Relaxed structures: Fe3Co4Ge

In Fe3Co4Ge, one Co atom in 16 was replaced by Cu or Pt. All runs used one cell of 32 atoms, in which the atoms and the lattice relaxed.

Fe3Co4Ge (P4/mmm), spin-polarized, relaxed in r2SCAN:
{"group": "P4/mmm", "cell": {"a": 4.029, "c": 5.699}, "sites": [["Co", "4i", 0, 0.5, 0.2457], ["Fe", "1a", 0, 0, 0], ["Fe", "1b", 0, 0, 0.5], ["Fe", "1c", 0.5, 0.5, 0], ["Ge", "1d", 0.5, 0.5, 0.5]]}

Cu substituting for Co in Fe3Co4Ge (P4/mmm), 1 in 16, spin-polarized, relaxed in r2SCAN:
32
Lattice="0 8.0674 0 -8.0599 0 0 4.03 4.0337 5.7101" pbc="T T T"
Co -4.03 2.017 1.401
Co -6.048 4.032 1.396
Co -2.011 4.032 1.396
Co -4.03 6.051 1.401
Co 0 6.051 1.397
Co -6.048 8.069 1.396
Co -2.011 8.069 1.396
Cu 0 2.017 1.468
Fe -4.03 4.035 2.853
Fe 0 4.061 2.867
Ge -6.043 6.051 2.85
Ge -2.017 6.051 2.85
Fe 0 8.041 2.867
Fe -4.03 8.067 2.853
Ge -6.028 10.084 2.863
Ge -2.032 10.084 2.863
Co -2.015 4.032 4.303
Co 2.015 4.032 4.303
Co -4.03 6.051 4.31
Co 0 6.051 4.314
Co -2.015 8.069 4.303
Co 2.015 8.069 4.303
Co -4.03 10.084 4.304
Co 0 10.084 4.307
Fe -4.03 4.033 5.705
Fe -2.012 6.051 5.697
Fe 2.012 6.051 5.697
Fe -4.03 8.068 5.705
Fe 0 8.07 5.709
Fe -2.018 10.084 5.708
Fe 2.018 10.084 5.708
Fe 0 12.098 5.709

Cu substituting for Co in Fe3Co4Ge (P4/mmm), 1 in 16, spin-polarized, relaxed in PBEsol:
32
Lattice="0 7.9623 0 -7.9591 0 0 3.9796 3.9812 5.6396" pbc="T T T"
Fe -3.98 3.982 0.002
Fe -5.968 5.972 0.001
Fe -1.991 5.972 0.001
Fe -3.98 7.961 0.002
Co -3.98 1.991 1.406
Cu 0 1.991 1.417
Co -5.97 3.987 1.396
Co -1.989 3.987 1.396
Co -3.98 5.972 1.401
Co 0 5.972 1.4
Co -5.97 7.957 1.396
Co -1.989 7.957 1.396
Fe -3.98 3.983 2.815
Fe 0 3.998 2.829
Ge -5.969 5.972 2.819
Ge -1.99 5.972 2.819
Fe 0 7.945 2.829
Fe -3.98 7.961 2.815
Ge -5.96 9.953 2.825
Ge -1.999 9.953 2.825
Co -1.99 3.979 4.239
Co 1.99 3.979 4.239
Co -3.98 5.972 4.235
Co 0 5.972 4.248
Co -1.99 7.964 4.239
Co 1.99 7.964 4.239
Co -3.98 9.953 4.244
Co 0 9.953 4.248
Fe -3.98 3.976 5.63
Fe -1.978 5.972 5.627
Fe 1.978 5.972 5.627
Fe -3.98 7.968 5.63

Pt substituting for Co in Fe3Co4Ge (P4/mmm), 1 in 16, spin-polarized, relaxed in r2SCAN:
32
Lattice="0 8.122 0 -8.1099 0 0 4.055 4.061 5.731" pbc="T T T"
Fe -4.055 4.076 0.008
Fe -6.071 6.091 0.005
Fe -2.039 6.091 0.005
Fe -4.055 8.107 0.008
Co -4.055 2.03 1.398
Pt 0 2.03 1.445
Co -6.084 4.055 1.406
Co -2.026 4.055 1.406
Co -4.055 6.091 1.403
Co 0 6.091 1.405
Co -6.084 8.127 1.406
Co -2.026 8.127 1.406
Fe -4.055 4.069 2.856
Fe 0 4.137 2.91
Ge -6.069 6.091 2.854
Ge -2.041 6.091 2.854
Fe 0 8.046 2.91
Fe -4.055 8.114 2.856
Ge -6.014 10.152 2.91
Ge -2.096 10.152 2.91
Co -2.024 4.062 4.32
Co 2.024 4.062 4.32
Co -4.055 6.091 4.33
Co 0 6.091 4.326
Co -2.024 8.121 4.32
Co 2.024 8.121 4.32
Co -4.055 10.152 4.335
Co 0 10.152 4.311
Fe -1.974 6.091 5.683
Fe 1.974 6.091 5.683
Fe -4.055 8.177 5.69
Fe -4.055 12.128 5.69

Pt substituting for Co in Fe3Co4Ge (P4/mmm), 1 in 16, spin-polarized, relaxed in PBEsol:
32
Lattice="0 7.9874 0 -7.9782 0 0 3.9891 3.9937 5.6866" pbc="T T T"
Fe -3.989 4.009 0.004
Fe -5.965 5.991 0.004
Fe -2.013 5.991 0.004
Fe -3.989 7.972 0.004
Co -3.989 1.997 1.411
Co -5.99 3.986 1.412
Co -1.989 3.986 1.412
Co -3.989 5.991 1.421
Co 0 5.991 1.405
Co -5.99 7.995 1.412
Co -1.989 7.995 1.412
Pt 0 1.997 1.46
Fe -3.989 4.001 2.83
Ge -5.974 5.991 2.833
Ge -2.004 5.991 2.833
Fe -3.989 7.98 2.83
Fe 0 4.082 2.898
Fe 0 7.899 2.898
Ge -5.91 9.984 2.888
Ge -2.068 9.984 2.888
Co -1.997 3.989 4.266
Co 1.997 3.989 4.266
Co -3.989 5.991 4.275
Co 0 5.991 4.282
Co -1.997 7.992 4.266
Co 1.997 7.992 4.266
Co -3.989 9.984 4.286
Co 0 9.984 4.258
Fe -1.937 5.991 5.634
Fe 1.937 5.991 5.634
Fe -3.989 8.037 5.646
Fe -3.989 11.931 5.646
